Relaxed structures: InGaAlAs3

One point defect at a time was put into InGaAlAs3: Al vacancy (site 2 of 2); In-on-Ga antisite (site 1 of 2); Ga-on-As antisite (next to 2 Al, 1 Ga and 1 In). The perfect cell has 36 atoms. Its lattice was held, and the atoms relaxed.

InGaAlAs3 (C2), relaxed in r2SCAN+D3(BJ):
{"group": "C2", "cell": {"a": 5.779, "b": 17.348, "c": 5.8, "beta": 90.02}, "sites": [["Al", "2a", 0, 0.3306, 0], ["Al", "2b", 0, 0.1667, 0.5], ["As", "4c", 0.239, 0.2457, 0.2423], ["As", "4c", 0.2398, 0.0876, 0.7569], ["As", "4c", 0.2496, 0.9167, 0.2238], ["Ga", "2a", 0, 0.0033, 0], ["Ga", "2a", 0, 0.6665, 0], ["In", "2b", 0, 0.5002, 0.5], ["In", "2b", 0, 0.8328, 0.5]]}

A neutral Al vacancy (site 2 of 2) in InGaAlAs3 (C2), 36-atom cell, relaxed in r2SCAN:
35
Lattice="-5.8056 0 -5.8298 2.9016 8.7161 -5.8286 2.9016 -8.7161 -5.8286" pbc="T T T"
In -0.002 2.874 -14.573
As -1.265 -1.691 -13.082
As -1.503 4.435 -13.108
As 1.445 1.401 -12.971
Al 0 -5.711 -11.657
Ga -0.01 -0.107 -11.653
Ga -2.896 8.609 -11.664
Ga -2.883 -2.867 -11.643
As -1.459 1.472 -10.361
As 4.357 1.401 -10.344
As 1.503 4.426 -10.28
As -1.403 -4.281 -10.208
As 1.415 -1.521 -10.203
As -1.64 7.025 -10.235
In 2.957 -5.724 -8.75
Al 2.884 5.8 -8.764
In -0.088 8.627 -8.816
Al 0.016 -2.916 -8.723
In 2.989 -0.089 -8.67
In -2.904 0.014 -8.744
In -0.057 2.992 -8.736
As -1.38 -1.5 -7.252
As -1.604 4.575 -7.26
As 1.485 7.195 -7.283
As 1.397 -4.29 -7.206
As 1.45 1.482 -7.154
As -4.348 1.472 -7.127
Al -0.001 -5.81 -5.829
Ga -2.924 -2.867 -5.845
Ga -0.001 -0.019 -5.829
Al 2.9 3.005 -5.829
Ga -0.001 5.807 -5.829
As -1.452 1.482 -4.504
As 1.379 -1.5 -4.406
As 1.602 4.575 -4.398

A neutral Al vacancy (site 2 of 2) in InGaAlAs3 (C2), 36-atom cell, relaxed in PBEsol:
35
Lattice="-5.7938 0 -5.814 2.8953 8.7012 -5.8123 2.8953 -8.7012 -5.8123" pbc="T T T"
In -0.003 2.869 -14.532
As -1.213 -1.736 -13.099
As -1.496 4.429 -13.066
As 1.441 1.388 -12.941
Al 0.009 -5.683 -11.648
Ga -2.862 -2.853 -11.63
Ga -0.015 -0.124 -11.633
Al 2.894 2.898 -11.625
Ga -2.886 8.577 -11.619
As 4.347 1.388 -10.309
As -1.451 1.465 -10.337
As 1.492 4.417 -10.251
As -1.405 -4.272 -10.186
As 1.421 -1.524 -10.177
As -1.688 6.965 -10.153
In -0.092 8.608 -8.809
In 2.961 -5.71 -8.734
Al 0.011 -2.909 -8.696
In -2.898 0.018 -8.72
In -0.068 2.992 -8.704
In 2.985 -0.093 -8.629
As -1.65 4.623 -7.304
As 1.472 7.178 -7.261
As 1.401 -4.284 -7.187
As -1.389 -1.496 -7.221
As -4.345 1.465 -7.103
As 1.447 1.491 -7.129
Ga -2.934 -2.853 -5.809
Ga -0.001 -0.013 -5.813
Al 2.884 3.019 -5.79
Ga -0.001 5.759 -5.813
As -1.449 1.491 -4.497
As 1.387 -1.496 -4.405
As 1.648 4.623 -4.322
Al -0.013 -2.909 -2.93

A neutral Al vacancy (site 2 of 2) in InGaAlAs3 (C2), 36-atom cell, relaxed in r2SCAN+D3(BJ):
35
Lattice="-5.7803 0 -5.8014 2.8884 8.6738 -5.7997 2.8884 -8.6738 -5.7997" pbc="T T T"
In -0.003 2.858 -14.501
As -1.243 -1.701 -13.033
As -1.496 4.414 -13.043
As 1.439 1.391 -12.907
Al 0.001 -5.675 -11.607
Ga -2.866 -2.854 -11.591
Ga -0.009 -0.113 -11.599
Ga -2.885 8.56 -11.603
As 4.335 1.391 -10.293
As -1.452 1.462 -10.314
As -1.398 -4.26 -10.158
As 1.41 -1.516 -10.151
As 1.494 4.403 -10.23
As -1.651 6.973 -10.169
In -0.09 8.584 -8.78
In 2.949 -5.694 -8.709
Al 0.013 -2.902 -8.677
In -2.891 0.014 -8.701
In -0.063 2.98 -8.691
Al 2.873 5.772 -8.723
In 2.977 -0.09 -8.62
As 1.392 -4.271 -7.171
As -1.378 -1.494 -7.212
As -1.616 4.575 -7.245
As 1.476 7.158 -7.249
As -4.331 1.462 -7.087
As 1.443 1.481 -7.115
Al -0.001 -5.783 -5.8
Ga -2.916 -2.854 -5.811
Ga -0.001 -0.018 -5.8
Al 2.885 2.998 -5.793
Ga -0.001 5.77 -5.8
As -1.445 1.481 -4.486
As 1.376 -1.494 -4.389
As 1.613 4.575 -4.356

A neutral In-on-Ga antisite (site 1 of 2) in InGaAlAs3 (C2), 36-atom cell, relaxed in r2SCAN:
36
Lattice="-5.8056 0 -5.8298 2.9016 8.7161 -5.8286 2.9016 -8.7161 -5.8286" pbc="T T T"
As -1.456 -1.61 -13.147
As -1.518 4.435 -13.073
As 1.526 1.536 -13.045
Al -0.002 -5.762 -11.658
In -0.002 -0.054 -11.658
As -1.385 -4.268 -10.26
As 4.35 1.449 -10.34
As -1.529 1.536 -10.271
As 1.453 -1.61 -10.169
As 1.515 4.435 -10.243
As -1.512 7.189 -10.24
In -2.906 -5.768 -8.771
Al -2.903 5.783 -8.769
In 2.901 -5.804 -8.743
Al -0.002 -2.933 -8.718
In -2.93 -0.008 -8.718
In 2.901 -0.005 -8.743
In 0.001 2.948 -8.717
As 1.388 -4.303 -7.227
As -1.392 -1.527 -7.247
As -1.519 4.448 -7.227
As 1.508 7.191 -7.242
As 1.452 1.449 -7.146
As -4.372 1.455 -7.117
Al 0.016 -5.754 -5.818
Ga -2.903 -2.901 -5.829
Ga 2.886 -2.916 -5.837
Ga 0.008 -0.056 -5.839
Al 2.885 2.962 -5.84
Ga 0.015 5.8 -5.82
Ga 2.893 8.66 -5.818
As -1.434 1.455 -4.542
As 1.393 -1.525 -4.416
As 1.513 4.413 -4.43
Al 0 -2.899 -2.915
In -2.877 -0.008 -2.941

A neutral In-on-Ga antisite (site 1 of 2) in InGaAlAs3 (C2), 36-atom cell, relaxed in PBEsol:
36
Lattice="-5.7938 0 -5.814 2.8953 8.7012 -5.8123 2.8953 -8.7012 -5.8123" pbc="T T T"
As -1.456 -1.605 -13.11
As 1.518 1.531 -13.012
As -1.511 4.428 -13.037
Al -0.002 -5.752 -11.626
In -0.002 -0.056 -11.626
As 4.343 1.444 -10.309
As -1.387 -4.26 -10.234
As -1.523 1.531 -10.24
As 1.506 4.428 -10.215
As -1.506 7.178 -10.214
As 1.451 -1.605 -10.141
In -2.901 -5.758 -8.748
In 2.895 -5.795 -8.719
Al -0.005 -2.928 -8.693
In -2.925 -0.006 -8.694
In 2.895 -0.003 -8.719
In 0.001 2.943 -8.691
Al -2.895 5.773 -8.746
As 1.388 -4.296 -7.207
As -1.393 -1.523 -7.225
As -1.512 4.441 -7.205
As 1.502 7.18 -7.22
As 1.446 1.444 -7.128
As -4.366 1.45 -7.099
Al 0.015 -5.745 -5.799
Ga -2.897 -2.895 -5.813
Ga 2.878 -2.908 -5.821
Ga 0.007 -0.058 -5.823
Al 2.879 2.956 -5.826
Ga 0.016 5.793 -5.804
Ga 2.887 8.643 -5.802
As -1.429 1.45 -4.528
As 1.392 -1.521 -4.405
As 1.506 4.405 -4.418
Al -0.001 -2.894 -2.906
In -2.87 -0.006 -2.933

A neutral In-on-Ga antisite (site 1 of 2) in InGaAlAs3 (C2), 36-atom cell, relaxed in r2SCAN+D3(BJ):
36
Lattice="-5.7803 0 -5.8014 2.8884 8.6738 -5.7997 2.8884 -8.6738 -5.7997" pbc="T T T"
As -1.45 -1.604 -13.083
As 1.519 1.53 -12.981
As -1.511 4.415 -13.009
Al -0.002 -5.732 -11.6
In -0.002 -0.054 -11.6
As 4.33 1.441 -10.291
As -1.38 -4.246 -10.21
As -1.523 1.53 -10.22
As 1.506 4.415 -10.192
As -1.507 7.153 -10.191
As 1.446 -1.604 -10.118
In 2.888 -5.777 -8.7
In -2.895 -5.742 -8.729
Al -0.003 -2.92 -8.674
In -2.917 -0.007 -8.674
In 2.888 -0.005 -8.7
In 0.002 2.932 -8.672
Al -2.89 5.753 -8.727
As 1.383 -4.282 -7.19
As -1.386 -1.521 -7.21
As -1.512 4.427 -7.191
As 1.5 7.156 -7.206
As -4.354 1.448 -7.08
As 1.446 1.441 -7.108
Al 0.015 -5.724 -5.788
Ga -2.891 -2.887 -5.801
Ga 2.873 -2.9 -5.808
Ga 0.008 -0.058 -5.81
Al 2.872 2.949 -5.812
Ga 0.015 5.773 -5.792
Ga 2.88 8.616 -5.79
As -1.428 1.448 -4.522
As 1.387 -1.518 -4.394
As 1.505 4.392 -4.41
Al -0.001 -2.885 -2.9
In -2.864 -0.007 -2.927

A neutral Ga-on-As antisite (next to 2 Al, 1 Ga and 1 In) in InGaAlAs3 (C2), 36-atom cell, spin-polarized, relaxed in r2SCAN:
36
Lattice="-5.8056 0 -5.8298 2.9016 8.7161 -5.8286 2.9016 -8.7161 -5.8286" pbc="T T T"
In -0.021 2.912 -14.545
As -1.369 -1.545 -13.076
As -1.526 4.441 -13.062
As 1.447 1.446 -12.957
Ga -2.89 -2.921 -11.654
Al -0.03 -5.825 -11.614
Ga 0.012 -0.066 -11.645
As -1.456 1.454 -10.365
As 4.35 1.447 -10.34
As 1.529 4.451 -10.263
As -1.491 7.226 -10.281
As -1.404 -4.306 -10.218
As 1.406 -1.539 -10.241
In -0.04 2.979 -8.777
Al -2.868 5.836 -8.819
In 2.906 -5.799 -8.741
Al 0.003 -2.913 -8.747
In -2.9 0.002 -8.745
In 2.891 -0.003 -8.731
In 0.005 8.687 -8.711
As -1.38 -1.516 -7.26
As 1.392 -4.288 -7.241
Ga -1.585 4.421 -7.158
As 1.534 7.188 -7.233
As -4.366 1.443 -7.141
As 1.408 1.489 -7.149
Ga 0.009 5.799 -5.874
Al 0.005 -5.768 -5.83
Ga -2.889 -2.889 -5.849
Ga -0.001 -0.051 -5.825
Al 2.893 2.955 -5.833
Ga 2.896 8.68 -5.846
As -1.447 1.421 -4.484
As 1.411 -1.522 -4.425
As 1.514 4.43 -4.417
Al 0.013 -2.892 -2.923

A neutral Ga-on-As antisite (next to 2 Al, 1 Ga and 1 In) in InGaAlAs3 (C2), 36-atom cell, spin-polarized, relaxed in PBEsol:
36
Lattice="-5.7938 0 -5.814 2.8953 8.7012 -5.8123 2.8953 -8.7012 -5.8123" pbc="T T T"
In -0.027 2.905 -14.501
As -1.37 -1.541 -13.039
As -1.522 4.435 -13.022
As 1.44 1.44 -12.923
Al -0.038 -5.812 -11.584
Ga -2.885 -2.914 -11.624
Ga 0.011 -0.07 -11.61
As 4.341 1.44 -10.309
As -1.439 1.455 -10.327
As -1.486 7.214 -10.254
As -1.411 -4.3 -10.189
As 1.409 -1.541 -10.218
As 1.524 4.443 -10.236
Al -2.86 5.822 -8.788
In 2.896 -5.79 -8.719
Al 0.001 -2.91 -8.725
In -2.89 0.007 -8.724
In 2.882 -0.003 -8.705
In -0.04 2.989 -8.74
In 0.004 8.673 -8.688
As 1.391 -4.281 -7.222
As -1.379 -1.511 -7.241
As 1.528 7.175 -7.214
As -4.361 1.438 -7.128
As 1.403 1.486 -7.132
Ga -1.583 4.412 -7.137
Ga 0.012 5.785 -5.863
Al 0.005 -5.76 -5.815
Ga -2.88 -2.883 -5.834
Ga 0 -0.051 -5.811
Al 2.889 2.946 -5.812
Ga 2.889 8.663 -5.83
As -1.446 1.419 -4.474
As 1.413 -1.514 -4.415
As 1.504 4.423 -4.404
Al 0.016 -2.886 -2.918

A neutral Ga-on-As antisite (next to 2 Al, 1 Ga and 1 In) in InGaAlAs3 (C2), 36-atom cell, spin-polarized, relaxed in r2SCAN+D3(BJ):
36
Lattice="-5.7803 0 -5.8014 2.8884 8.6738 -5.7997 2.8884 -8.6738 -5.7997" pbc="T T T"
In -0.022 2.896 -14.473
As -1.362 -1.539 -13.011
As -1.519 4.422 -12.998
As 1.44 1.438 -12.891
Al -0.031 -5.796 -11.557
Ga -2.877 -2.907 -11.598
Ga 0.012 -0.068 -11.586
As -1.45 1.446 -10.317
As 4.329 1.439 -10.29
As -1.399 -4.284 -10.167
As 1.401 -1.533 -10.19
As 1.52 4.431 -10.213
As -1.484 7.19 -10.23
Al -2.852 5.805 -8.773
In 2.892 -5.772 -8.698
Al 0.003 -2.9 -8.704
In -2.888 0.004 -8.703
In 2.877 -0.002 -8.685
In -0.046 2.968 -8.734
In 0.005 8.645 -8.667
As 1.385 -4.267 -7.205
As -1.374 -1.509 -7.226
As 1.527 7.152 -7.197
As -4.348 1.436 -7.104
As 1.398 1.484 -7.114
Ga -1.577 4.4 -7.121
Al 0.004 -5.739 -5.801
Ga -2.876 -2.874 -5.822
Ga -0.001 -0.051 -5.798
Al 2.879 2.942 -5.806
Ga 0.009 5.771 -5.844
Ga 2.883 8.636 -5.816
As -1.441 1.413 -4.464
As 1.405 -1.514 -4.405
As 1.506 4.41 -4.395
Al 0.013 -2.878 -2.91
